Relaxed structures: RhIrO4

One point defect at a time was put into RhIrO4: O vacancy (next to 1 Ir and 2 Rh); Ir-on-Rh antisite; Ir vacancy. The perfect cell has 24 atoms. Its lattice was held, and the atoms relaxed.

A neutral O vacancy (next to 1 Ir and 2 Rh) in RhIrO4 (Cmmm), 24-atom cell, relaxed in PBE (VASP):
{"group": "Imm2", "cell": {"a": 6.447, "b": 12.606, "c": 6.387}, "sites": [["Ir", "2a", 0, 0, 0.4897], ["Ir", "2b", 0, 0.5, 0.5008], ["Ir", "4d", 0, 0.2504, 0.5008], ["O", "2a", 0, 0, 0.8126], ["O", "2b", 0, 0.5, 0.1947], ["O", "2b", 0, 0.5, 0.8057], ["O", "4d", 0, 0.2495, 0.1955], ["O", "4d", 0, 0.2507, 0.8056], ["O", "8e", 0.1899, 0.1249, 0.493], ["O", "8e", 0.1921, 0.3763, 0.5039], ["Rh", "4d", 0, 0.1204, 0.0043], ["Rh", "4d", 0, 0.3745, 0.9997]]}

A neutral Ir-on-Rh antisite in RhIrO4 (Cmmm), 24-atom cell, relaxed in PBE (VASP):
{"group": "Immm", "cell": {"a": 6.387, "b": 6.447, "c": 12.606}, "sites": [["Ir", "2a", 0, 0, 0], ["Ir", "4j", 0, 0.5, 0.1255], ["Ir", "4j", 0, 0.5, 0.375], ["O", "4g", 0, 0.3075, 0], ["O", "4h", 0, 0.3092, 0.5], ["O", "8l", 0, 0.3093, 0.2503], ["O", "8m", 0.1934, 0, 0.1249], ["O", "8m", 0.1944, 0, 0.3753], ["Rh", "2c", 0, 0, 0.5], ["Rh", "4i", 0, 0, 0.2509]]}

A neutral Ir vacancy in RhIrO4 (Cmmm), 24-atom cell, relaxed in PBE (VASP):
{"group": "Immm", "cell": {"a": 6.387, "b": 6.447, "c": 12.606}, "sites": [["Ir", "2b", 0, 0.5, 0.5], ["Ir", "4j", 0, 0.5, 0.2448], ["O", "4e", 0.1941, 0, 0], ["O", "4f", 0.189, 0, 0.5], ["O", "8l", 0, 0.2981, 0.1332], ["O", "8l", 0, 0.3104, 0.374], ["O", "8m", 0.1939, 0, 0.2534], ["Rh", "4i", 0, 0, 0.1283], ["Rh", "4i", 0, 0, 0.3817]]}
